Relaxed structures: Co3IrSi4

In Co3IrSi4, one Si atom in 16 (next to 6 Co, 1 Ir and 6 Si) was replaced by Ga or Sb. All runs used one cell of 32 atoms, in which the atoms and the lattice relaxed.

Ga substituting for Si (next to 6 Co, 1 Ir and 6 Si) in Co3IrSi4 (R3), 1 in 16, spin-polarized, relaxed in PBE (GPAW):
{"group": "R3", "cell": {"a": 12.84, "c": 7.925}, "sites": [["Co", "9b", 0.0139, 0.6297, 0.3832], ["Co", "9b", 0.0151, 0.1344, 0.3911], ["Co", "9b", 0.0357, 0.2168, 0.7173], ["Co", "9b", 0.1774, 0.4592, 0.7118], ["Ga", "3a", 0, 0, 0.1684], ["Ir", "3a", 0, 0, 0.852], ["Ir", "9b", 0.0015, 0.5015, 0.8578], ["Si", "9b", 0.0016, 0.5014, 0.1668], ["Si", "9b", 0.0515, 0.8509, 0.941], ["Si", "9b", 0.0523, 0.3511, 0.9408], ["Si", "9b", 0.1326, 0.1154, 0.6082], ["Si", "9b", 0.1513, 0.7032, 0.9419]]}

Sb substituting for Si (next to 6 Co, 1 Ir and 6 Si) in Co3IrSi4 (R3), 1 in 16, relaxed in PBE (GPAW):
{"group": "R3", "cell": {"a": 12.902, "c": 7.977}, "sites": [["Co", "9b", 0.0134, 0.1356, 0.3953], ["Co", "9b", 0.0149, 0.6289, 0.3812], ["Co", "9b", 0.0342, 0.218, 0.7181], ["Co", "9b", 0.179, 0.4598, 0.7147], ["Ir", "3a", 0, 0, 0.8423], ["Ir", "9b", 0.0038, 0.5034, 0.8573], ["Sb", "3a", 0, 0, 0.1686], ["Si", "9b", 0.0008, 0.4996, 0.1664], ["Si", "9b", 0.0505, 0.3498, 0.9419], ["Si", "9b", 0.0519, 0.8494, 0.9355], ["Si", "9b", 0.1342, 0.1177, 0.6081], ["Si", "9b", 0.1459, 0.7056, 0.9447]]}
